Relaxed structures: TaPd

In TaPd, every Pd atom was replaced by Ni, Rh or Pt. Each began in the structure of TaPd, and the atoms and the lattice relaxed within its symmetry.

TaPd (P4/nmm), relaxed in mBEEF (VASP):
{"group": "P4/nmm", "origin": 2, "cell": {"a": 3.263, "c": 6.013}, "sites": [["Pd", "2c", 0.25, 0.25, 0.3671], ["Ta", "2c", 0.25, 0.25, 0.8572]]}

TaNi (P4/nmm), relaxed in LDA (Quantum ESPRESSO):
{"group": "P4/nmm", "origin": 2, "cell": {"a": 3.103, "c": 5.691}, "sites": [["Ni", "2c", 0.25, 0.25, 0.3851], ["Ta", "2c", 0.25, 0.25, 0.8397]]}

TaNi (P4/nmm), relaxed in SCAN (VASP):
{"group": "P4/nmm", "origin": 2, "cell": {"a": 3.119, "c": 5.754}, "sites": [["Ni", "2c", 0.25, 0.25, 0.3842], ["Ta", "2c", 0.25, 0.25, 0.8395]]}

TaNi (P4/nmm), relaxed in HSE12s (our DFT code):
{"group": "P4/nmm", "origin": 2, "cell": {"a": 3.133, "c": 5.766}, "sites": [["Ni", "2c", 0.25, 0.25, 0.3839], ["Ta", "2c", 0.25, 0.25, 0.8386]]}

TaRh (P4/nmm), relaxed in LDA (Quantum ESPRESSO):
{"group": "P4/nmm", "origin": 2, "cell": {"a": 3.232, "c": 5.902}, "sites": [["Rh", "2c", 0.25, 0.25, 0.3588], ["Ta", "2c", 0.25, 0.25, 0.8486]]}

TaRh (P4/nmm), relaxed in SCAN (VASP):
{"group": "P4/nmm", "origin": 2, "cell": {"a": 3.252, "c": 5.976}, "sites": [["Rh", "2c", 0.25, 0.25, 0.3531], ["Ta", "2c", 0.25, 0.25, 0.8478]]}

TaRh (P4/nmm), relaxed in HSE06 (our DFT code):
{"group": "P4/nmm", "origin": 2, "cell": {"a": 3.257, "c": 6.017}, "sites": [["Rh", "2c", 0.25, 0.25, 0.3556], ["Ta", "2c", 0.25, 0.25, 0.845]]}

TaRh (P4/nmm), relaxed in HSE12s (our DFT code):
{"group": "P4/nmm", "origin": 2, "cell": {"a": 3.248, "c": 6.021}, "sites": [["Rh", "2c", 0.25, 0.25, 0.3552], ["Ta", "2c", 0.25, 0.25, 0.8444]]}

TaPt (P4/nmm), relaxed in mBEEF (VASP):
{"group": "P4/nmm", "origin": 2, "cell": {"a": 3.316, "c": 5.868}, "sites": [["Pt", "2c", 0.25, 0.25, 0.3653], ["Ta", "2c", 0.25, 0.25, 0.8514]]}

TaPt (P4/nmm), relaxed in SCAN (VASP):
{"group": "P4/nmm", "origin": 2, "cell": {"a": 3.33, "c": 5.876}, "sites": [["Pt", "2c", 0.25, 0.25, 0.3637], ["Ta", "2c", 0.25, 0.25, 0.8501]]}

TaPt (P4/nmm), relaxed in HSE06 (our DFT code):
{"group": "P4/nmm", "origin": 2, "cell": {"a": 3.331, "c": 5.996}, "sites": [["Pt", "2c", 0.25, 0.25, 0.3649], ["Ta", "2c", 0.25, 0.25, 0.8502]]}

TaPt (P4/nmm), relaxed in HSE12s (our DFT code):
{"group": "P4/nmm", "origin": 2, "cell": {"a": 3.325, "c": 5.997}, "sites": [["Pt", "2c", 0.25, 0.25, 0.3649], ["Ta", "2c", 0.25, 0.25, 0.8499]]}

TaNi (P4/nmm), held on the lattice of TaPd, relaxed in r2SCAN (our DFT code):
{"group": "P4/nmm", "origin": 2, "cell": {"a": 3.288, "c": 6.065}, "sites": [["Ni", "2c", 0.25, 0.25, 0.3767], ["Ta", "2c", 0.25, 0.25, 0.8405]]}

TaNi (P4/nmm), held on the lattice of TaPd, relaxed in PBEsol (our DFT code):
{"group": "P4/nmm", "origin": 2, "cell": {"a": 3.278, "c": 5.997}, "sites": [["Ni", "2c", 0.25, 0.25, 0.378], ["Ta", "2c", 0.25, 0.25, 0.8406]]}

TaNi (P4/nmm), held on the lattice of TaPd, relaxed in LDA (Quantum ESPRESSO):
{"group": "P4/nmm", "origin": 2, "cell": {"a": 3.258, "c": 5.937}, "sites": [["Ni", "2c", 0.25, 0.25, 0.3786], ["Ta", "2c", 0.25, 0.25, 0.8393]]}

TaNi (P4/nmm), held on the lattice of TaPd, relaxed in SCAN (VASP):
{"group": "P4/nmm", "origin": 2, "cell": {"a": 3.273, "c": 6.023}, "sites": [["Ni", "2c", 0.25, 0.25, 0.3746], ["Ta", "2c", 0.25, 0.25, 0.8397]]}

TaNi (P4/nmm), held on the lattice of TaPd, relaxed in HSE06 (our DFT code):
{"group": "P4/nmm", "origin": 2, "cell": {"a": 3.277, "c": 6.09}, "sites": [["Ni", "2c", 0.25, 0.25, 0.3755], ["Ta", "2c", 0.25, 0.25, 0.8411]]}

TaNi (P4/nmm), held on the lattice of TaPd, relaxed in HSE12s (our DFT code):
{"group": "P4/nmm", "origin": 2, "cell": {"a": 3.272, "c": 6.091}, "sites": [["Ni", "2c", 0.25, 0.25, 0.3752], ["Ta", "2c", 0.25, 0.25, 0.8406]]}
